Relaxed structures: Mg4GaBi

In Mg4GaBi, one Mg atom in 16 (10-fold site) was replaced by Al, Zn or Ag. All runs used one cell of 24 atoms, in which the atoms and the lattice relaxed.

Al substituting for Mg (10-fold site) in Mg4GaBi (R-3m), 1 in 16, relaxed in PBEsol (VASP):
{"group": "R3m", "cell": {"a": 9.266, "c": 23.741}, "sites": [["Al", "3a", 0, 0, 0.1403], ["Bi", "3a", 0, 0, 0.998], ["Bi", "9b", 0.1677, 0.3354, 0.3337], ["Ga", "3a", 0, 0, 0.4994], ["Ga", "9b", 0.1697, 0.3393, 0.8329], ["Mg", "3a", 0, 0, 0.3875], ["Mg", "3a", 0, 0, 0.6113], ["Mg", "3a", 0, 0, 0.8658], ["Mg", "9b", 0.0009, 0.5005, 0.1342], ["Mg", "9b", 0.1679, 0.3358, 0.1983], ["Mg", "9b", 0.1685, 0.3371, 0.9453], ["Mg", "9b", 0.1708, 0.3416, 0.7216]]}

Zn substituting for Mg (10-fold site) in Mg4GaBi (R-3m), 1 in 16, relaxed in PBEsol (VASP):
{"group": "R3m", "cell": {"a": 9.239, "c": 23.827}, "sites": [["Bi", "3a", 0, 0, 0.9933], ["Bi", "9b", 0.1696, 0.3393, 0.3342], ["Ga", "3a", 0, 0, 0.4978], ["Ga", "9b", 0.1691, 0.3383, 0.8333], ["Mg", "3a", 0, 0, 0.3859], ["Mg", "3a", 0, 0, 0.6099], ["Mg", "3a", 0, 0, 0.8663], ["Mg", "9b", 0.1669, 0.3339, 0.197], ["Mg", "9b", 0.1677, 0.3354, 0.4663], ["Mg", "9b", 0.1708, 0.3416, 0.9453], ["Mg", "9b", 0.1769, 0.3537, 0.7226], ["Zn", "3a", 0, 0, 0.1506]]}

Ag substituting for Mg (10-fold site) in Mg4GaBi (R-3m), 1 in 16, relaxed in PBEsol (VASP):
{"group": "R3m", "cell": {"a": 9.271, "c": 23.742}, "sites": [["Ag", "3a", 0, 0, 0.8548], ["Bi", "3a", 0, 0, 0.0087], ["Bi", "9b", 0.0081, 0.5041, 0.9982], ["Ga", "3a", 0, 0, 0.5022], ["Ga", "9b", 0.1668, 0.3336, 0.8324], ["Mg", "3a", 0, 0, 0.1346], ["Mg", "3a", 0, 0, 0.3903], ["Mg", "3a", 0, 0, 0.6147], ["Mg", "9b", 0.0028, 0.5014, 0.8664], ["Mg", "9b", 0.0103, 0.5052, 0.387], ["Mg", "9b", 0.0274, 0.5137, 0.6095], ["Mg", "9b", 0.1691, 0.3383, 0.4713]]}
